Relaxed structures: LuSbAs

A uniaxial stress strained LuSbAs along [010]. Positive strain is tensile. Indices refer to the conventional cell of the ordered crystal (C2). The atoms and the rest of the lattice relaxed, so that the only stress is the imposed one.

LuSbAs (C2), -3% uniaxial strain along [010], relaxed in PBEsol (VASP):
{"group": "C2", "cell": {"a": 5.792, "b": 5.467, "c": 17.185, "beta": 90.12}, "sites": [["As", "2a", 0, 0.1186, 0], ["As", "2b", 0, 0.3765, 0.5], ["As", "4c", 0.2395, 0.3883, 0.1808], ["Lu", "4c", 0.2398, 0.8894, 0.1387], ["Lu", "4c", 0.2422, 0.6122, 0.3629], ["Sb", "2a", 0, 0.6173, 0], ["Sb", "2b", 0, 0.8773, 0.5], ["Sb", "4c", 0.2415, 0.1152, 0.3072]]}

LuSbAs (C2), -1.5% uniaxial strain along [010], relaxed in PBEsol (VASP):
{"group": "C2", "cell": {"a": 5.788, "b": 5.552, "c": 17.063, "beta": 90.09}, "sites": [["As", "2a", 0, 0.1175, 0], ["As", "2b", 0, 0.3784, 0.5], ["As", "4c", 0.2388, 0.3882, 0.181], ["Lu", "4c", 0.2391, 0.8895, 0.1395], ["Lu", "4c", 0.2415, 0.6114, 0.3619], ["Sb", "2a", 0, 0.6166, 0], ["Sb", "2b", 0, 0.8786, 0.5], ["Sb", "4c", 0.241, 0.1155, 0.3082]]}

LuSbAs (C2), +1.5% uniaxial strain along [010], relaxed in PBEsol (VASP):
{"group": "C2", "cell": {"a": 5.748, "b": 5.721, "c": 16.889, "beta": 90.03}, "sites": [["As", "2a", 0, 0.1156, 0], ["As", "2b", 0, 0.3812, 0.5], ["As", "4c", 0.2364, 0.3876, 0.1813], ["Lu", "4c", 0.2366, 0.8899, 0.1407], ["Lu", "4c", 0.2389, 0.6096, 0.3607], ["Sb", "2a", 0, 0.6147, 0], ["Sb", "2b", 0, 0.8817, 0.5], ["Sb", "4c", 0.2386, 0.1163, 0.3094]]}

LuSbAs (C2), +3% uniaxial strain along [010], relaxed in PBEsol (VASP):
{"group": "C2", "cell": {"a": 5.737, "b": 5.806, "c": 16.794, "beta": 90.01}, "sites": [["As", "2a", 0, 0.1157, 0], ["As", "2b", 0, 0.3818, 0.5], ["As", "4c", 0.2359, 0.3877, 0.1814], ["Lu", "4c", 0.2361, 0.8903, 0.1408], ["Lu", "4c", 0.2383, 0.6084, 0.3602], ["Sb", "2a", 0, 0.6151, 0], ["Sb", "2b", 0, 0.8814, 0.5], ["Sb", "4c", 0.2381, 0.1166, 0.3099]]}

LuSbAs (C2), +3% uniaxial strain along [010], other dimensions held, relaxed in PBEsol (VASP):
{"group": "C2", "cell": {"a": 5.775, "b": 5.806, "c": 16.969, "beta": 90.08}, "sites": [["As", "2a", 0, 0.113, 0], ["As", "2b", 0, 0.3834, 0.5], ["As", "4c", 0.235, 0.3863, 0.1813], ["Lu", "4c", 0.2351, 0.8907, 0.1408], ["Lu", "4c", 0.2376, 0.6093, 0.3606], ["Sb", "2a", 0, 0.613, 0], ["Sb", "2b", 0, 0.8827, 0.5], ["Sb", "4c", 0.2373, 0.1177, 0.3095]]}
